Relaxed structures: Pd8Au

In Pd8Au, a fraction x of the Au atoms was replaced by Ag. Every composition used one cell of 18 atoms with 2 of these sites, and the atoms and the lattice relaxed.

Pd8Au (C2/m), relaxed in r2SCAN (VASP):
{"group": "C2/m", "cell": {"a": 9.224, "b": 8.342, "c": 3.946, "beta": 115.28}, "sites": [["Au", "2a", 0, 0, 0], ["Pd", "4g", 0, 0.3349, 0], ["Pd", "4i", 0.1651, 0.5, 0.6651], ["Pd", "8j", 0.1679, 0.168, 0.6679]]}

Pd8Au (C2/m), relaxed in PBEsol (VASP):
{"group": "C2/m", "cell": {"a": 9.131, "b": 8.259, "c": 3.902, "beta": 115.22}, "sites": [["Au", "2a", 0, 0, 0], ["Pd", "4g", 0, 0.3349, 0], ["Pd", "4i", 0.1651, 0.5, 0.665], ["Pd", "8j", 0.168, 0.168, 0.668]]}

Pd16AgAu (C2/m), relaxed in PBEsol (VASP):
{"group": "C2/m", "cell": {"a": 9.132, "b": 8.251, "c": 7.805, "beta": 115.36}, "sites": [["Ag", "2a", 0, 0, 0], ["Au", "2c", 0, 0, 0.5], ["Pd", "4g", 0, 0.3342, 0], ["Pd", "4h", 0, 0.3347, 0.5], ["Pd", "4i", 0.1652, 0.5, 0.833], ["Pd", "4i", 0.1658, 0.5, 0.3326], ["Pd", "8j", 0.1675, 0.1674, 0.3333], ["Pd", "8j", 0.168, 0.1681, 0.8344]]}

Pd8Ag (C2/m), relaxed in r2SCAN (VASP):
{"group": "C2/m", "cell": {"a": 9.213, "b": 8.329, "c": 3.945, "beta": 115.34}, "sites": [["Ag", "2a", 0, 0, 0], ["Pd", "4g", 0, 0.3341, 0], ["Pd", "4i", 0.1659, 0.5, 0.6659], ["Pd", "8j", 0.1673, 0.1674, 0.6673]]}

Pd8Ag (C2/m), relaxed in PBEsol (VASP):
{"group": "C2/m", "cell": {"a": 9.119, "b": 8.247, "c": 3.9, "beta": 115.27}, "sites": [["Ag", "2a", 0, 0, 0], ["Pd", "4g", 0, 0.3341, 0], ["Pd", "4i", 0.1659, 0.5, 0.6658], ["Pd", "8j", 0.1674, 0.1675, 0.6675]]}
